Computed properties of Mo2MnVPt4 (Cmmm)

Mo2MnVPt4 was built from TaMnPt2 (I4/mmm) by replacing 50% of the Mn by V in an ordered pattern, then replacing Ta by Mo.

Method
r2SCAN: meta-GGA DFT (our DFT code), gave the structure
PBEsol: plane-wave DFT (our DFT code), relaxed for itself
SevenNet-l3i5: machine-learned potential, relaxed for itself

Computing times, on virtual CPUs of a shared AMD EPYC server
Method | k-points | One run
r2SCAN (our DFT code) | 9×9×7 | 3.2 min on 1 CPU
PBEsol (our DFT code) | 9×9×7 | 1.7 min on 1 CPU
r2SCAN (our DFT code, second run) | 9×9×7 | 1.9 min on 1 CPU
MS-B86bl (VASP) | 9×9×7 | not given
SevenNet-l3i5 | n/a | under 1 s on 1 CPU
PBEsol+DMFT (w2dynamics) | 8×8×6 | not given
One run is the wall time to compute the 8-atom cell from scratch, at fixed geometry with those k-points, plus any analysis of its bands, orbitals and charges, which differs between methods. DMFT's k-points and times are for primitive cells, which can have fewer atoms, and one run covers its bands and all the iterations of its loop.

r2SCAN tends to overstate a metal's moments. The formation energy's elemental references include antiferromagnetic fcc Mn. The density of states is a broadened average over interpolated bands, and can be 20% or more from the value at the Fermi level itself. Bulk Mo2MnVPt4 was computed with parallel spins. At its relaxed geometry under PBEsol, the lower of two antiparallel starts ends about 80 meV per magnetic atom higher, and no other order was tried. That test may not hold for r2SCAN, which finds much larger moments.

Structure
The crystal is orthorhombic, Cmmm (No. 65), with a = 5.456 Å, b = 7.968 Å, c = 5.439 Å. Its sites are V 2b (0, 1/2, 0); Mn 2d (0, 0, 1/2); Mo 2a (0, 0, 0), 2c (0, 1/2, 1/2); Pt 8m (1/4, 1/4, 0.249).

Properties
Property | Method and value
Formation energy (eV/atom) | PBEsol gives −0.356, SevenNet-l3i5 gives −0.394
Spin moment per atom (μB) | PBEsol gives 0.27
Volume per atom (Å³) | PBEsol gives 14.29, SevenNet-l3i5 gives 14.85
Bulk modulus (GPa) | PBEsol gives 271, SevenNet-l3i5 gives 236
Density of states at E_F (states/eV per atom) | PBEsol gives 0.78
Shear modulus (GPa) | PBEsol gives 146, SevenNet-l3i5 gives 92

The hybrid HSE06 in our DFT code has no result, as its electronic state failed the program's own checks. The hybrid HISS in our DFT code has no result, as its electronic state failed the program's own checks. Dynamical mean-field theory (PBEsol+DMFT in w2dynamics; U = 6 eV and J = 0.76 eV on Mn d; U = 3.2 eV and J = 0.53 eV on Mo d; U = 4.9 eV and J = 0.64 eV on V d) describes the paramagnet at 600 K. Such results depend on U and J. The paramagnet is a metal whose carriers scatter off the localised d electrons of Mn, so no mass enhancement is given. It has unscreened d moments of up to 3.1 μB.

Stability
At 0 K, r2SCAN finds no imaginary vibration at the zone centre.